Hf2Ta3 (C2/m)

The starting structure is that of Ta (Im-3m), with 2/5 of the Ta replaced by Hf in one ordered arrangement.

How was it computed?
GPAW relaxed the cell in LDA, with GPAW's LDA PAW data sets, plane waves to 450 eV, Gaussian smearing of 0.1 eV. A copy was also relaxed with the machine-learned potential PET-OMAD-S.

Computing times, on virtual CPUs of a shared server
Method | k-points | One run
LDA (GPAW) | 8×8×12 | 2 min on 8 CPUs
PET-OMAD-S | n/a | under 1 s on 1 CPU
One run is the wall time to compute the 5-atom cell from scratch, at fixed geometry with those k-points, plus any analysis of its bands, orbitals and charges, which differs between methods.

The density of states is a broadened average over interpolated bands, and can be 20% or more from the value at the Fermi level itself.

Where are the atoms?
data_Hf2Ta3
_symmetry_space_group_name_H-M 'C2/m'
_symmetry_Int_Tables_number 12
_cell_length_a 13.82
_cell_length_b 4.624
_cell_length_c 2.902
_cell_angle_alpha 90
_cell_angle_beta 94.14
_cell_angle_gamma 90
loop_
_atom_site_label
_atom_site_fract_x
_atom_site_fract_y
_atom_site_fract_z
Hf1 0.3036 0 0.2448
Ta1 0.0924 0 0.3418
Ta2 0 0.5 0

What is known of its stability?
At 0 K, PET-OMAD-S finds no imaginary vibration in a supercell of 80 atoms. In LDA it is unstable against its elements.

What does the calculation predict?
Formation energy (eV/atom): LDA gives 0.094, PET-OMAD-S gives 0.094
Volume per atom (Å³): LDA gives 18.50, PET-OMAD-S gives 19.02
Bulk modulus (GPa): PET-OMAD-S gives 130
Density of states at E_F (states/eV per atom): LDA gives 1.32

It has no band gap in LDA, and the states at the Fermi level are mainly Ta d and Hf d.

What has been measured?
A sample of this composition has been made, with a cell that fits Im-3m (Meena et al., 2023).